Hexagonal LaMgGa4 from first principles

This crystal was built from SrMgGa4 (P6/mmm) by replacing Sr by La.

How was it computed?
The geometry is from r2SCAN (VASP, 520 eV cutoff) under symmetry constraints. Values from PBEsol (VASP), the machine-learned potential PET-OMAD-S and SCAN+rVV10 (VASP) follow a separate relaxation.

Computing times, on virtual CPUs of a shared Intel Xeon server
Method | k-points | One run
r2SCAN (VASP) | 9×9×5 | not given
r2SCAN (GPAW) | 9×9×5 | 3.1 min on 2 CPUs
PBEsol (VASP) | 9×9×5 | not given
SCAN+rVV10 (VASP) | 9×9×5 | not given
LAK (VASP) | 9×9×5 | not given
PET-OMAD-S | n/a | under 1 s on 1 CPU
One run is the wall time to compute the 6-atom cell from scratch, at fixed geometry with those k-points, plus any analysis of its bands, orbitals and charges, which differs between methods.

SCAN+rVV10 is the meta-GGA SCAN with nonlocal correlation for dispersion forces. The density of states is a broadened average over interpolated bands, and can be 20% or more from the value at the Fermi level itself.

What does the calculation predict?
Property | r2SCAN | PBEsol | PET-OMAD-S | SCAN+rVV10
Formation energy (eV/atom) | −0.496 | −0.480 | −0.436 | −0.545
Volume per atom (Å³) | 20.42 | 19.95 | 19.77 | 20.17
Bulk modulus (GPa) | n/a | n/a | 62 | n/a
Density of states at E_F (states/eV per atom) | 0.37 | 0.40 | n/a | 0.37

It has no band gap in r2SCAN. With 13×13×7 k-points in place of 9×9×5, r2SCAN gives a density of states at E_F of 0.32 states/eV per atom.

What is known of its stability?
At 0 K, PET-OMAD-S finds no imaginary vibration in a supercell of 48 atoms.

Where are the atoms?
The crystal is hexagonal, P6/mmm (No. 191), with a = 4.525 Å, c = 6.910 Å. Its sites are Mg 1b (0, 0, 1/2); Ga 4h (1/3, 2/3, 0.298); La 1a (0, 0, 0).